Relaxed structures: Ta2WMoS8

In Ta2WMoS8, one Ta atom in 6 (site 1 of 2) was replaced by V, Y or Sb. All runs used one cell of 36 atoms, in which the atoms and the lattice relaxed.

Ta2WMoS8 (P3m1), relaxed in r2SCAN+rVV10:
{"group": "P3m1", "cell": {"a": 3.249, "c": 24.705}, "sites": [["Mo", "1b", "1/3", "2/3", 0.8745], ["S", "1b", "1/3", "2/3", 0.0607], ["S", "1b", "1/3", "2/3", 0.1884], ["S", "1b", "1/3", "2/3", 0.5635], ["S", "1b", "1/3", "2/3", 0.6878], ["S", "1c", "2/3", "1/3", 0.3113], ["S", "1c", "2/3", "1/3", 0.439], ["S", "1c", "2/3", "1/3", 0.8126], ["S", "1c", "2/3", "1/3", 0.9366], ["Ta", "1b", "1/3", "2/3", 0.3751], ["Ta", "1c", "2/3", "1/3", 0.1247], ["W", "1c", "2/3", "1/3", 0.6257]]}

V substituting for Ta (site 1 of 2) in Ta2WMoS8 (P3m1), 1 in 6, spin-polarized, relaxed in r2SCAN+rVV10:
{"group": "P31m", "cell": {"a": 5.613, "c": 24.742}, "sites": [["Mo", "3c", 0, 0.6666, 0.1252], ["S", "1a", 0, 0, 0.0633], ["S", "1a", 0, 0, 0.1872], ["S", "1a", 0, 0, 0.5609], ["S", "1a", 0, 0, 0.6886], ["S", "2b", "1/3", "2/3", 0.0632], ["S", "2b", "1/3", "2/3", 0.1872], ["S", "2b", "1/3", "2/3", 0.561], ["S", "2b", "1/3", "2/3", 0.6887], ["S", "3c", 0, 0.6667, 0.4363], ["S", "3c", 0, 0.6667, 0.312], ["S", "3c", 0, 0.6725, 0.9384], ["S", "3c", 0, 0.6726, 0.8132], ["Ta", "2b", "1/3", "2/3", 0.8757], ["Ta", "3c", 0, 0.6666, 0.6249], ["V", "1a", 0, 0, 0.8758], ["W", "1a", 0, 0, 0.3742], ["W", "2b", "1/3", "2/3", 0.3742]]}

V substituting for Ta (site 1 of 2) in Ta2WMoS8 (P3m1), 1 in 6, spin-polarized, relaxed in rVV10:
{"group": "P31m", "cell": {"a": 5.681, "c": 24.694}, "sites": [["Mo", "3c", 0, 0.6666, 0.125], ["S", "1a", 0, 0, 0.062], ["S", "1a", 0, 0, 0.1879], ["S", "1a", 0, 0, 0.5601], ["S", "1a", 0, 0, 0.6899], ["S", "2b", "1/3", "2/3", 0.0619], ["S", "2b", "1/3", "2/3", 0.1879], ["S", "2b", "1/3", "2/3", 0.5601], ["S", "2b", "1/3", "2/3", 0.69], ["S", "3c", 0, "2/3", 0.3109], ["S", "3c", 0, 0.6667, 0.4374], ["S", "3c", 0, 0.6744, 0.9392], ["S", "3c", 0, 0.6747, 0.8126], ["Ta", "2b", "1/3", "2/3", 0.8758], ["Ta", "3c", 0, "2/3", 0.6251], ["V", "1a", 0, 0, 0.8759], ["W", "1a", 0, 0, 0.3741], ["W", "2b", "1/3", "2/3", 0.3741]]}

Y substituting for Ta (site 1 of 2) in Ta2WMoS8 (P3m1), 1 in 6, relaxed in r2SCAN+rVV10:
{"group": "P31m", "cell": {"a": 5.701, "c": 24.694}, "sites": [["Mo", "3c", 0, 0.6667, 0.1262], ["S", "1a", 0, 0, 0.0645], ["S", "1a", 0, 0, 0.1876], ["S", "1a", 0, 0, 0.5608], ["S", "1a", 0, 0, 0.6876], ["S", "2b", "1/3", "2/3", 0.0647], ["S", "2b", "1/3", "2/3", 0.1877], ["S", "2b", "1/3", "2/3", 0.5608], ["S", "2b", "1/3", "2/3", 0.6873], ["S", "3c", 0, 0.632, 0.8103], ["S", "3c", 0, 0.6374, 0.9411], ["S", "3c", 0, 0.6667, 0.3125], ["S", "3c", 0, 0.6667, 0.4358], ["Ta", "2b", "1/3", "2/3", 0.876], ["Ta", "3c", 0, 0.6667, 0.6242], ["W", "1a", 0, 0, 0.3741], ["W", "2b", "1/3", "2/3", 0.3741], ["Y", "1a", 0, 0, 0.8742]]}

Y substituting for Ta (site 1 of 2) in Ta2WMoS8 (P3m1), 1 in 6, relaxed in rVV10:
{"group": "P31m", "cell": {"a": 5.773, "c": 24.659}, "sites": [["Mo", "3c", 0, 0.6667, 0.1262], ["S", "1a", 0, 0, 0.0636], ["S", "1a", 0, 0, 0.1886], ["S", "1a", 0, 0, 0.5597], ["S", "1a", 0, 0, 0.6884], ["S", "2b", "1/3", "2/3", 0.0638], ["S", "2b", "1/3", "2/3", 0.1887], ["S", "2b", "1/3", "2/3", 0.5597], ["S", "2b", "1/3", "2/3", 0.6881], ["S", "3c", 0, 0.6344, 0.8095], ["S", "3c", 0, 0.6371, 0.942], ["S", "3c", 0, "2/3", 0.3115], ["S", "3c", 0, 0.6667, 0.4368], ["Ta", "2b", "1/3", "2/3", 0.8758], ["Ta", "3c", 0, 0.6667, 0.6241], ["W", "1a", 0, 0, 0.3741], ["W", "2b", "1/3", "2/3", 0.3741], ["Y", "1a", 0, 0, 0.875]]}

Sb substituting for Ta (site 1 of 2) in Ta2WMoS8 (P3m1), 1 in 6, relaxed in r2SCAN+rVV10:
{"group": "P31m", "cell": {"a": 5.669, "c": 24.735}, "sites": [["Mo", "3c", 0, 0.6667, 0.1262], ["S", "1a", 0, 0, 0.0645], ["S", "1a", 0, 0, 0.1879], ["S", "1a", 0, 0, 0.5606], ["S", "1a", 0, 0, 0.6877], ["S", "2b", "1/3", "2/3", 0.0646], ["S", "2b", "1/3", "2/3", 0.1879], ["S", "2b", "1/3", "2/3", 0.5607], ["S", "2b", "1/3", "2/3", 0.6875], ["S", "3c", 0, 0.6385, 0.8094], ["S", "3c", 0, 0.6389, 0.9412], ["S", "3c", 0, 0.6667, 0.4362], ["S", "3c", 0, "2/3", 0.3126], ["Sb", "1a", 0, 0, 0.875], ["Ta", "2b", "1/3", "2/3", 0.8753], ["Ta", "3c", 0, 0.6668, 0.6242], ["W", "1a", 0, 0, 0.3744], ["W", "2b", "1/3", "2/3", 0.3744]]}

Sb substituting for Ta (site 1 of 2) in Ta2WMoS8 (P3m1), 1 in 6, relaxed in rVV10:
{"group": "P31m", "cell": {"a": 5.755, "c": 24.713}, "sites": [["Mo", "3c", 0, 0.6667, 0.1265], ["S", "1a", 0, 0, 0.0638], ["S", "1a", 0, 0, 0.1889], ["S", "1a", 0, 0, 0.5594], ["S", "1a", 0, 0, 0.6882], ["S", "2b", "1/3", "2/3", 0.0641], ["S", "2b", "1/3", "2/3", 0.1889], ["S", "2b", "1/3", "2/3", 0.5595], ["S", "2b", "1/3", "2/3", 0.6879], ["S", "3c", 0, 0.6325, 0.8086], ["S", "3c", 0, 0.6338, 0.9427], ["S", "3c", 0, "2/3", 0.3116], ["S", "3c", 0, 0.6667, 0.4368], ["Sb", "1a", 0, 0, 0.8748], ["Ta", "2b", "1/3", "2/3", 0.8758], ["Ta", "3c", 0, 0.6669, 0.6238], ["W", "1a", 0, 0, 0.3742], ["W", "2b", "1/3", "2/3", 0.3742]]}
